Relaxed structures: SnSi5C6

In SnSi5C6, every Sn atom was replaced by Ge or Ta. Each began in the structure of SnSi5C6, and the atoms and the lattice relaxed within its symmetry.

TaSi5C6 (P3m1), relaxed in PBEsol (GPAW):
{"group": "P3m1", "cell": {"a": 3.13, "c": 15.612}, "sites": [["C", "1a", 0, 0, 0.4503], ["C", "1a", 0, 0, 0.8064], ["C", "1b", "1/3", "2/3", 0.1283], ["C", "1b", "1/3", "2/3", 0.61], ["C", "1c", "2/3", "1/3", 0.2891], ["C", "1c", "2/3", "1/3", 0.9669], ["Si", "1a", 0, 0, 0.3276], ["Si", "1b", "1/3", "2/3", 0.0057], ["Si", "1b", "1/3", "2/3", 0.4894], ["Si", "1c", "2/3", "1/3", 0.1667], ["Si", "1c", "2/3", "1/3", 0.8441], ["Ta", "1a", 0, 0, 0.6692]]}
